Relaxed structures: Mg2Cd3Se2Te3

Films of Mg2Cd3Se2Te3 with (100) faces were cut to different thicknesses. Each has the bulk's composition, and bare surfaces. Indices refer to the conventional cell of the ordered crystal (Imm2). On the tetragonal axes of the simpler crystal in which Mg and Cd aren't told apart, (100) is of the type {100}. The in-plane lattice was held at the bulk's, and all atoms relaxed.

The (100) surface of Mg2Cd3Se2Te3 (Imm2), 4.5 Å film, relaxed in HSE06:
20
Lattice="31.5637 0 0 0 4.4972 0 0 0 15.2333" pbc="T T F"
Te 14.284 0 6.122
Te 20.87 0 6.157
Te 26.989 0 6.169
Se 8.306 0 6.42
Se 1.82 0 6.567
Cd 15.518 2.249 7.152
Mg 9.16 2.249 7.282
Cd 22.039 2.249 7.262
Mg 28.066 2.249 7.258
Cd 2.876 2.249 7.415
Cd 18.658 0 7.818
Cd 6.257 0 7.971
Mg 12.284 0 7.976
Mg 24.942 0 7.951
Cd 31.3 0 8.081
Se 17.602 2.249 8.666
Se 24.088 2.249 8.813
Te 5.088 2.249 9.077
Te 11.207 2.249 9.064
Te 30.066 2.249 9.111

The (100) surface of Mg2Cd3Se2Te3 (Imm2), 4.5 Å film, relaxed in PBEsol:
20
Lattice="31.2442 0 0 0 4.4701 0 0 0 15.2333" pbc="T T F"
Te 26.617 0 6.084
Te 14.078 0 6.172
Se 8.305 0 6.264
Te 20.779 0 6.272
Se 1.806 0 6.606
Cd 15.316 2.235 7.178
Mg 27.684 2.235 7.215
Mg 9.053 2.235 7.254
Cd 2.87 2.235 7.432
Cd 21.902 2.235 7.414
Cd 6.28 0 7.82
Cd 18.492 0 7.801
Mg 12.061 0 8.018
Mg 24.675 0 7.979
Cd 30.939 0 8.055
Se 17.429 2.235 8.627
Te 5.157 2.235 8.961
Se 23.927 2.235 8.97
Te 10.995 2.235 9.149
Te 29.7 2.235 9.061

The (100) surface of Mg2Cd3Se2Te3 (Imm2), 4.5 Å film, relaxed in r2SCAN:
20
Lattice="31.4979 0 0 0 4.4961 0 0 0 15.2333" pbc="T T F"
Te 20.772 0 6.064
Te 14.387 0 6.181
Te 26.901 0 6.284
Se 8.158 0 6.406
Se 1.913 0 6.455
Mg 9.041 2.248 7.236
Cd 21.916 2.248 7.203
Cd 15.588 2.248 7.252
Mg 28.029 2.248 7.317
Cd 2.909 2.248 7.382
Mg 12.28 0 7.917
Cd 18.658 0 7.851
Cd 6.168 0 8.03
Mg 24.79 0 7.998
Cd 31.337 0 7.982
Se 17.662 2.248 8.779
Se 23.907 2.248 8.827
Te 11.152 2.248 8.949
Te 30.136 2.248 9.052
Te 5.023 2.248 9.17

The (100) surface of Mg2Cd3Se2Te3 (Imm2), 6.7 Å film, relaxed in HSE06:
30
Lattice="31.5637 0 0 0 4.4972 0 0 0 17.4666" pbc="T T F"
Te 20.559 0 6.235
Te 14.28 0 6.297
Te 26.65 0 6.287
Se 1.595 0 6.418
Se 8.048 0 6.431
Cd 2.829 2.249 6.907
Mg 9.147 2.249 6.865
Cd 21.975 2.249 6.945
Mg 28.04 2.249 6.869
Cd 15.704 2.249 6.987
Cd 0.276 0 8.733
Cd 6.716 0 8.733
Mg 12.876 0 8.733
Cd 19.198 0 8.733
Mg 25.283 0 8.733
Te 4.959 2.249 8.733
Te 11.185 2.249 8.733
Se 17.661 2.249 8.733
Se 23.898 2.249 8.733
Te 30.08 2.249 8.733
Cd 15.704 2.249 10.48
Cd 21.975 2.249 10.522
Cd 2.829 2.249 10.559
Mg 9.147 2.249 10.602
Mg 28.04 2.249 10.598
Se 1.595 0 11.048
Se 8.048 0 11.036
Te 14.28 0 11.17
Te 20.559 0 11.232
Te 26.65 0 11.179

The (100) surface of Mg2Cd3Se2Te3 (Imm2), 6.7 Å film, relaxed in PBEsol:
30
Lattice="31.2442 0 0 0 4.4701 0 0 0 17.4666" pbc="T T F"
Te 20.339 0 6.241
Te 14.158 0 6.296
Te 26.368 0 6.275
Se 1.575 0 6.418
Se 7.915 0 6.416
Mg 9.023 2.235 6.892
Mg 27.763 2.235 6.892
Cd 2.785 2.235 6.961
Cd 15.545 2.235 7.042
Cd 21.723 2.235 6.995
Cd 0.31 0 8.733
Cd 6.661 0 8.733
Mg 12.777 0 8.733
Cd 19.036 0 8.733
Mg 25.043 0 8.733
Te 4.928 2.235 8.733
Te 11.08 2.235 8.733
Se 17.522 2.235 8.733
Se 23.66 2.235 8.733
Te 29.821 2.235 8.733
Cd 15.545 2.235 10.424
Cd 2.785 2.235 10.506
Cd 21.723 2.235 10.471
Mg 9.023 2.235 10.575
Mg 27.763 2.235 10.574
Se 1.575 0 11.048
Se 7.915 0 11.05
Te 14.158 0 11.171
Te 20.339 0 11.226
Te 26.368 0 11.191

The (100) surface of Mg2Cd3Se2Te3 (Imm2), 6.7 Å film, relaxed in r2SCAN:
30
Lattice="31.4979 0 0 0 4.4961 0 0 0 17.4666" pbc="T T F"
Te 20.514 0 6.223
Te 14.257 0 6.299
Te 26.591 0 6.282
Se 1.586 0 6.413
Se 8.027 0 6.42
Cd 2.808 2.248 6.932
Mg 9.119 2.248 6.858
Mg 27.982 2.248 6.863
Cd 15.673 2.248 7.013
Cd 21.918 2.248 6.962
Cd 0.282 0 8.733
Cd 6.717 0 8.733
Mg 12.846 0 8.733
Cd 19.183 0 8.733
Mg 25.228 0 8.733
Te 4.959 2.248 8.733
Te 11.154 2.248 8.733
Se 17.651 2.248 8.733
Se 23.853 2.248 8.733
Te 30.02 2.248 8.733
Cd 2.808 2.248 10.534
Cd 15.673 2.248 10.453
Cd 21.918 2.248 10.505
Mg 9.119 2.248 10.609
Mg 27.982 2.248 10.604
Se 8.027 0 11.046
Se 1.586 0 11.054
Te 14.257 0 11.167
Te 20.514 0 11.244
Te 26.591 0 11.184

The (100) surface of Mg2Cd3Se2Te3 (Imm2), 8.9 Å film, relaxed in HSE06:
40
Lattice="31.5637 0 0 0 4.4972 0 0 0 19.6998" pbc="T T F"
Se 8.098 0 5.976
Se 1.373 0 6.191
Te 14.593 0 6.185
Te 20.716 0 6.567
Te 26.441 0 6.563
Mg 9.125 2.249 6.58
Cd 2.592 2.249 6.728
Cd 15.817 2.249 7.211
Mg 27.797 2.249 7.241
Cd 22 2.249 7.526
Cd 6.544 0 8.086
Mg 12.832 0 8.316
Te 4.85 2.249 8.361
Te 11.165 2.249 8.432
Cd 0.121 0 8.504
Cd 19.115 0 8.862
Te 29.998 2.249 8.894
Mg 25.19 0 9.026
Se 17.625 2.249 9.087
Se 23.864 2.249 9.344
Se 8.083 0 10.356
Se 1.843 0 10.613
Mg 9.408 2.249 10.674
Te 14.217 0 10.806
Cd 3.333 2.249 10.838
Cd 15.903 2.249 11.196
Te 20.631 0 11.339
Te 26.946 0 11.268
Mg 28.614 2.249 11.384
Cd 22.325 2.249 11.614
Cd 6.219 0 12.174
Cd 0.035 0 12.489
Mg 12.016 0 12.459
Cd 18.373 0 12.972
Mg 24.907 0 13.12
Te 4.934 2.249 13.133
Te 10.659 2.249 13.137
Se 17.155 2.249 13.508
Te 30.375 2.249 13.515
Se 23.88 2.249 13.724

The (100) surface of Mg2Cd3Se2Te3 (Imm2), 8.9 Å film, relaxed in PBEsol:
40
Lattice="31.2442 0 0 0 4.4701 0 0 0 19.6998" pbc="T T F"
Se 7.978 0 5.967
Se 1.344 0 6.202
Te 14.498 0 6.188
Te 20.514 0 6.584
Te 26.152 0 6.556
Mg 8.989 2.235 6.647
Cd 2.534 2.235 6.793
Cd 15.664 2.235 7.268
Mg 27.5 2.235 7.303
Cd 21.751 2.235 7.592
Cd 6.463 0 8.077
Mg 12.734 0 8.307
Te 4.799 2.235 8.376
Cd 0.144 0 8.518
Te 11.064 2.235 8.458
Cd 18.943 0 8.871
Te 29.731 2.235 8.916
Mg 24.924 0 9.017
Se 17.481 2.235 9.109
Se 23.613 2.235 9.384
Se 7.991 0 10.316
Se 1.858 0 10.591
Mg 9.302 2.235 10.683
Te 14.109 0 10.784
Cd 3.321 2.235 10.829
Te 26.686 0 11.242
Cd 15.766 2.235 11.181
Te 20.421 0 11.323
Mg 28.356 2.235 11.393
Cd 22.085 2.235 11.623
Cd 6.129 0 12.108
Cd 0.042 0 12.431
Mg 11.878 0 12.397
Cd 18.157 0 12.907
Mg 24.611 0 13.053
Te 4.891 2.235 13.115
Te 10.53 2.235 13.144
Se 16.966 2.235 13.498
Te 30.12 2.235 13.512
Se 23.6 2.235 13.733

The (100) surface of Mg2Cd3Se2Te3 (Imm2), 8.9 Å film, relaxed in r2SCAN:
40
Lattice="31.4979 0 0 0 4.4961 0 0 0 19.6998" pbc="T T F"
Se 8.077 0 5.959
Se 1.36 0 6.186
Te 14.582 0 6.189
Te 20.673 0 6.555
Te 26.375 0 6.564
Mg 9.094 2.248 6.568
Cd 2.562 2.248 6.761
Cd 15.789 2.248 7.239
Mg 27.737 2.248 7.234
Cd 21.938 2.248 7.548
Cd 6.537 0 8.079
Mg 12.808 0 8.313
Te 4.845 2.248 8.36
Te 11.138 2.248 8.42
Cd 0.127 0 8.507
Cd 19.091 0 8.861
Te 29.938 2.248 8.893
Mg 25.133 0 9.033
Se 17.609 2.248 9.102
Se 23.815 2.248 9.353
Se 8.066 0 10.347
Se 1.86 0 10.598
Mg 9.384 2.248 10.667
Te 14.189 0 10.806
Cd 3.342 2.248 10.839
Cd 15.876 2.248 11.193
Te 20.594 0 11.34
Te 26.887 0 11.28
Mg 28.557 2.248 11.387
Cd 22.286 2.248 11.621
Cd 6.189 0 12.152
Cd 0.04 0 12.461
Mg 11.989 0 12.466
Cd 18.311 0 12.939
Mg 24.843 0 13.132
Te 4.924 2.248 13.145
Te 10.626 2.248 13.136
Se 17.109 2.248 13.514
Te 30.331 2.248 13.51
Se 23.826 2.248 13.74
